Relaxed structures: YGaAl2

In YGaAl2, every Al atom was replaced by Si or Ge. Each began in the structure of YGaAl2, and the atoms and the lattice relaxed within its symmetry.

YGaAl2 (P4/mmm), relaxed in LDA (GPAW):
{"group": "P4/mmm", "cell": {"a": 4.151, "c": 4.217}, "sites": [["Al", "2e", 0, 0.5, 0.5], ["Ga", "1c", 0.5, 0.5, 0], ["Y", "1a", 0, 0, 0]]}

YGaAl2 (P4/mmm), relaxed in MS-B86bl (VASP):
{"group": "P4/mmm", "cell": {"a": 4.227, "c": 4.319}, "sites": [["Al", "2e", 0, 0.5, 0.5], ["Ga", "1c", 0.5, 0.5, 0], ["Y", "1a", 0, 0, 0]]}

YGaSi2 (P4/mmm), unstable to distortion according to a learned potential, relaxed in LDA (GPAW):
{"group": "P4/mmm", "cell": {"a": 4.122, "c": 4.08}, "sites": [["Ga", "1c", 0.5, 0.5, 0], ["Si", "2e", 0, 0.5, 0.5], ["Y", "1a", 0, 0, 0]]}

YGaSi2 (P4/mmm), unstable to distortion according to a learned potential, relaxed in r2SCAN+rVV10 (VASP):
{"group": "P4/mmm", "cell": {"a": 4.199, "c": 4.122}, "sites": [["Ga", "1c", 0.5, 0.5, 0], ["Si", "2e", 0, 0.5, 0.5], ["Y", "1a", 0, 0, 0]]}

YGaSi2 (P4/mmm), unstable to distortion according to a learned potential, relaxed in MS-B86bl (VASP):
{"group": "P4/mmm", "cell": {"a": 4.216, "c": 4.127}, "sites": [["Ga", "1c", 0.5, 0.5, 0], ["Si", "2e", 0, 0.5, 0.5], ["Y", "1a", 0, 0, 0]]}

YGaGe2 (P4/mmm), unstable to distortion according to a learned potential, relaxed in LDA (GPAW):
{"group": "P4/mmm", "cell": {"a": 4.215, "c": 4.155}, "sites": [["Ga", "1c", 0.5, 0.5, 0], ["Ge", "2e", 0, 0.5, 0.5], ["Y", "1a", 0, 0, 0]]}

YGaGe2 (P4/mmm), unstable to distortion according to a learned potential, relaxed in r2SCAN+rVV10 (VASP):
{"group": "P4/mmm", "cell": {"a": 4.3, "c": 4.213}, "sites": [["Ga", "1c", 0.5, 0.5, 0], ["Ge", "2e", 0, 0.5, 0.5], ["Y", "1a", 0, 0, 0]]}

YGaGe2 (P4/mmm), unstable to distortion according to a learned potential, relaxed in MS-B86bl (VASP):
{"group": "P4/mmm", "cell": {"a": 4.282, "c": 4.253}, "sites": [["Ga", "1c", 0.5, 0.5, 0], ["Ge", "2e", 0, 0.5, 0.5], ["Y", "1a", 0, 0, 0]]}

YGaGe2 (P4/mmm), unstable to distortion according to a learned potential, relaxed in HSE06 (our DFT code):
{"group": "P4/mmm", "cell": {"a": 4.377, "c": 4.104}, "sites": [["Ga", "1c", 0.5, 0.5, 0], ["Ge", "2e", 0, 0.5, 0.5], ["Y", "1a", 0, 0, 0]]}

YGaSi2 (P4/mmm), held on the lattice of YGaAl2, relaxed in r2SCAN (our DFT code):
{"group": "P4/mmm", "cell": {"a": 4.216, "c": 4.284}, "sites": [["Ga", "1c", 0.5, 0.5, 0], ["Si", "2e", 0, 0.5, 0.5], ["Y", "1a", 0, 0, 0]]}

YGaSi2 (P4/mmm), held on the lattice of YGaAl2, relaxed in PBEsol (our DFT code):
{"group": "P4/mmm", "cell": {"a": 4.189, "c": 4.256}, "sites": [["Ga", "1c", 0.5, 0.5, 0], ["Si", "2e", 0, 0.5, 0.5], ["Y", "1a", 0, 0, 0]]}

YGaSi2 (P4/mmm), held on the lattice of YGaAl2, relaxed in LDA (GPAW):
{"group": "P4/mmm", "cell": {"a": 4.151, "c": 4.217}, "sites": [["Ga", "1c", 0.5, 0.5, 0], ["Si", "2e", 0, 0.5, 0.5], ["Y", "1a", 0, 0, 0]]}

YGaSi2 (P4/mmm), held on the lattice of YGaAl2, relaxed in r2SCAN+rVV10 (VASP):
{"group": "P4/mmm", "cell": {"a": 4.204, "c": 4.274}, "sites": [["Ga", "1c", 0.5, 0.5, 0], ["Si", "2e", 0, 0.5, 0.5], ["Y", "1a", 0, 0, 0]]}

YGaSi2 (P4/mmm), held on the lattice of YGaAl2, relaxed in MS-B86bl (VASP):
{"group": "P4/mmm", "cell": {"a": 4.227, "c": 4.319}, "sites": [["Ga", "1c", 0.5, 0.5, 0], ["Si", "2e", 0, 0.5, 0.5], ["Y", "1a", 0, 0, 0]]}

YGaSi2 (P4/mmm), held on the lattice of YGaAl2, relaxed in HSE06 (our DFT code):
{"group": "P4/mmm", "cell": {"a": 4.225, "c": 4.267}, "sites": [["Ga", "1c", 0.5, 0.5, 0], ["Si", "2e", 0, 0.5, 0.5], ["Y", "1a", 0, 0, 0]]}
